Relaxed structures: In3Ga2P2As3

In In3Ga2P2As3, a fraction x of the Ga atoms was replaced by B. Every composition used one cell of 20 atoms with 4 of these sites, and the atoms and the lattice relaxed.

In3Ga2P2As3 (C2), relaxed in r2SCAN (VASP):
{"group": "C2", "cell": {"a": 5.836, "b": 29.409, "c": 4.122, "beta": 134.92}, "sites": [["As", "2a", 0, 0.2079, 0], ["As", "2a", 0, 0.8014, 0], ["As", "2a", 0, 0.9971, 0], ["Ga", "2b", 0, 0.3482, 0.5], ["Ga", "2b", 0, 0.7543, 0.5], ["In", "2b", 0, 0.1531, 0.5], ["In", "2b", 0, 0.5513, 0.5], ["In", "2b", 0, 0.9428, 0.5], ["P", "2a", 0, 0.3916, 0], ["P", "2a", 0, 0.6023, 0]]}

In3Ga2P2As3 (started in C2), relaxed in PBEsol (VASP) (doubtful: it relaxed to a cell whose proportions differ from the given one's by over 8%):
{"group": "Imm2", "cell": {"a": 4.111, "b": 4.121, "c": 29.291}, "sites": [["As", "2a", 0, 0, 0.0029], ["As", "2a", 0, 0, 0.1985], ["As", "2a", 0, 0, 0.7923], ["Ga", "2b", 0, 0.5, 0.1516], ["Ga", "2b", 0, 0.5, 0.7457], ["In", "2b", 0, 0.5, 0.3471], ["In", "2b", 0, 0.5, 0.5572], ["In", "2b", 0, 0.5, 0.9487], ["P", "2a", 0, 0, 0.3978], ["P", "2a", 0, 0, 0.6083]]}

In6Ga3BP4As6 (C2), relaxed in PBEsol (VASP) (doubtful: it relaxed to a cell whose proportions differ from the given one's by over 8%):
{"group": "C2", "cell": {"a": 5.723, "b": 28.892, "c": 5.722, "beta": 90.18}, "sites": [["As", "4c", 0.2233, 0.0574, 0.2771], ["As", "4c", 0.2421, 0.744, 0.7597], ["As", "4c", 0.243, 0.4611, 0.2412], ["B", "2b", 0, 0.0991, 0.5], ["Ga", "2a", 0, 0.0092, 0], ["Ga", "2a", 0, 0.5975, 0], ["Ga", "2b", 0, 0.5088, 0.5], ["In", "2a", 0, 0.1877, 0], ["In", "2a", 0, 0.4022, 0], ["In", "2a", 0, 0.8025, 0], ["In", "2b", 0, 0.297, 0.5], ["In", "2b", 0, 0.6882, 0.5], ["In", "2b", 0, 0.9069, 0.5], ["P", "4c", 0.2183, 0.1356, 0.7178], ["P", "4c", 0.2493, 0.3523, 0.7404]]}

In3GaBP2As3 (C2), relaxed in PBEsol (VASP) (doubtful: it relaxed to a cell whose proportions differ from the given one's by over 8%):
{"group": "C2", "cell": {"a": 5.592, "b": 28.539, "c": 5.657, "beta": 90.25}, "sites": [["As", "4c", 0.213, 0.9676, 0.7709], ["As", "4c", 0.2421, 0.2438, 0.2497], ["As", "4c", 0.2488, 0.5516, 0.7959], ["B", "2a", 0, 0.0103, 0], ["B", "2a", 0, 0.5938, 0], ["Ga", "2b", 0, 0.0936, 0.5], ["Ga", "2b", 0, 0.5084, 0.5], ["In", "2a", 0, 0.184, 0], ["In", "2a", 0, 0.4115, 0], ["In", "2a", 0, 0.801, 0], ["In", "2b", 0, 0.3015, 0.5], ["In", "2b", 0, 0.688, 0.5], ["In", "2b", 0, 0.9071, 0.5], ["P", "4c", 0.2113, 0.6319, 0.2254], ["P", "4c", 0.2436, 0.3555, 0.7516]]}

In6GaB3P4As6 (C2), relaxed in PBEsol (VASP) (doubtful: it relaxed to a cell whose proportions differ from the given one's by over 8%):
{"group": "C2", "cell": {"a": 5.486, "b": 28.643, "c": 5.486, "beta": 90.43}, "sites": [["As", "4c", 0.2196, 0.4699, 0.2812], ["As", "4c", 0.231, 0.5552, 0.7309], ["As", "4c", 0.2458, 0.2422, 0.2644], ["B", "2a", 0, 0.5934, 0], ["B", "2b", 0, 0.0934, 0.5], ["B", "2b", 0, 0.5138, 0.5], ["Ga", "2a", 0, 0.0099, 0], ["In", "2a", 0, 0.1854, 0], ["In", "2a", 0, 0.4106, 0], ["In", "2a", 0, 0.7966, 0], ["In", "2b", 0, 0.3042, 0.5], ["In", "2b", 0, 0.6813, 0.5], ["In", "2b", 0, 0.9102, 0.5], ["P", "4c", 0.2394, 0.8557, 0.2376], ["P", "4c", 0.2446, 0.1275, 0.7585]]}

In3B2P2As3 (Imm2), relaxed in r2SCAN (VASP):
{"group": "Imm2", "cell": {"a": 3.788, "b": 3.825, "c": 28.772}, "sites": [["As", "2b", 0, 0.5, 0.0079], ["As", "2b", 0, 0.5, 0.1987], ["As", "2b", 0, 0.5, 0.7758], ["B", "2a", 0, 0, 0.1596], ["B", "2a", 0, 0, 0.7377], ["In", "2a", 0, 0, 0.337], ["In", "2a", 0, 0, 0.5676], ["In", "2a", 0, 0, 0.9489], ["P", "2b", 0, 0.5, 0.3924], ["P", "2b", 0, 0.5, 0.6243]]}

In3B2P2As3 (Imm2), relaxed in PBEsol (VASP) (doubtful: it relaxed to a cell whose proportions differ from the given one's by over 8%):
{"group": "Imm2", "cell": {"a": 3.766, "b": 3.808, "c": 28.655}, "sites": [["As", "2b", 0, 0.5, 0.0081], ["As", "2b", 0, 0.5, 0.1986], ["As", "2b", 0, 0.5, 0.775], ["B", "2a", 0, 0, 0.1598], ["B", "2a", 0, 0, 0.7374], ["In", "2a", 0, 0, 0.3366], ["In", "2a", 0, 0, 0.5683], ["In", "2a", 0, 0, 0.9489], ["P", "2b", 0, 0.5, 0.3921], ["P", "2b", 0, 0.5, 0.6252]]}
